Magnetic moments of CsPtCoF6 (Imma)

The starting structure is that of CsFeVF6 (Imma), with Fe replaced by Co, and V replaced by Pt.

VASP relaxed the atoms and the lattice in PBE+U, with PBE PAW potentials (F, Co, Cs_sv, Pt), a 520 eV cutoff, Gaussian smearing of 0.05 eV, U = 3.32 eV on Co d and 4×4×4 k-points along the computed cell's own vectors. r2SCAN was run once at that geometry, with no U, from the same starting spins. The spins are collinear and spin–orbit coupling is left out, so no moment has an orbital part. An atom's moment is the part within a sphere round it, so the atoms' moments needn't add up to the cell's. In a test, such moments on V to Ni lay typically 0.2 to 0.4 μB from measured ordered moments. In a test, a search of spin orders like the one below ended with antiparallel spins for three in four known antiferromagnets, and with parallel ones for seven in eight ferromagnets.

Computing times, on virtual CPUs of a shared server
Method | k-points | Work | Runs | Total CPU time
PBE+U (VASP) | 4×4×4 | 1 cell of 18 atoms, relaxed | 10 | 35 h
r2SCAN (VASP) | 4×4×4 | 1 cell of 18 atoms, fixed geometry | 1 | 2.5 h
A total includes any relaxation, mostly from another method's geometry, and further runs for band edges, spin states, other properties or references, whose cells and meshes can differ.

A machine-learned potential finds that the relaxed structure, once disturbed, distorts and gains about 30 meV per atom or more. In a metal, r2SCAN tends to overstate moments. The PBE+U formation energy is against the pure elements, each relaxed by the same method but with no U on Co. It includes the fitted corrections of Wang et al. (2021) that the Materials Project uses: −0.462 eV for each F and −1.638 eV for each Co. In a test on known compounds, such values lay typically 0.05 eV per atom from measured enthalpies, and over 0.18 in one case of ten. It doesn't show whether the crystal is stable against other compounds.

The crystal is orthorhombic, Imma (No. 74), with a = 7.374 Å, b = 8.306 Å, c = 10.371 Å. These and the sites are of the conventional cell, and the computed one has 18 atoms.

Element | Site | Position | Spin moment in PBE+U (μB) | Spin moment in r2SCAN (μB)
F | 4e | 0, 3/4, 0.0782 | −0.05 | −0.05
F | 4e | 0, 1/4, 0.3172 | 0.05 | 0.07
F | 16j | 0.2009, 0.0613, 0.1212 | 0.02 | 0.03
Co | 4c | 1/4, 1/4, 1/4 | 2.79 | 2.77
Cs | 4e | 0, 1/4, 0.6140 | 0.00 | 0.00
Pt | 4a | 0, 0, 0 | −0.15 | −0.17

Property | Method and value
Net spin moment of the 18-atom cell | PBE+U gives 5.50 μB, r2SCAN gives 5.50 μB
Formation energy | PBE+U gives −2.191 eV/atom
Volume | PBE+U gives 17.64 Å³ per atom

In PBE+U the state given has parallel spins, and no gap or one of under 0.1 eV. Its spins started with sizes of 4 μB on Co. The crystal was first relaxed from a start with parallel spins, and one other pattern of signs was then tried at that geometry. The first state is the one given. The other had antiparallel spins that cancel, and lay 6 meV per atom of Co above it. So small a difference leaves the true order open. The relaxation kept the symmetry of the atoms and their starting spins. Any distortions of under 0.02 Å were then averaged out.